Relaxed structures: VSnS4

In VSnS4 at 3 GPa, every V atom was replaced by Hf, Ta or W. Each began in the structure of VSnS4, and the atoms and the lattice relaxed at 3 GPa within its symmetry.

HfSnS4 (Cmmm), at 3 GPa, relaxed in PBEsol (VASP):
{"group": "Cmmm", "cell": {"a": 8.356, "b": 8.464, "c": 3.689}, "sites": [["Hf", "2c", 0, 0.5, 0.5], ["S", "4h", 0.1995, 0, 0.5], ["S", "4i", 0, 0.3054, 0], ["Sn", "2a", 0, 0, 0]]}

TaSnS4 (Cmmm), at 3 GPa, relaxed in PBEsol (VASP):
{"group": "Cmmm", "cell": {"a": 8.231, "b": 8.335, "c": 3.676}, "sites": [["S", "4h", 0.2085, 0, 0.5], ["S", "4i", 0, 0.3081, 0], ["Sn", "2a", 0, 0, 0], ["Ta", "2c", 0, 0.5, 0.5]]}

WSnS4 (Cmmm), at 3 GPa, relaxed in PBEsol (VASP):
{"group": "Cmmm", "cell": {"a": 7.877, "b": 7.974, "c": 3.866}, "sites": [["S", "4g", 0.1794, 0.5, 0], ["S", "4j", 0, 0.2081, 0.5], ["Sn", "2a", 0, 0, 0], ["W", "2c", 0, 0.5, 0.5]]}
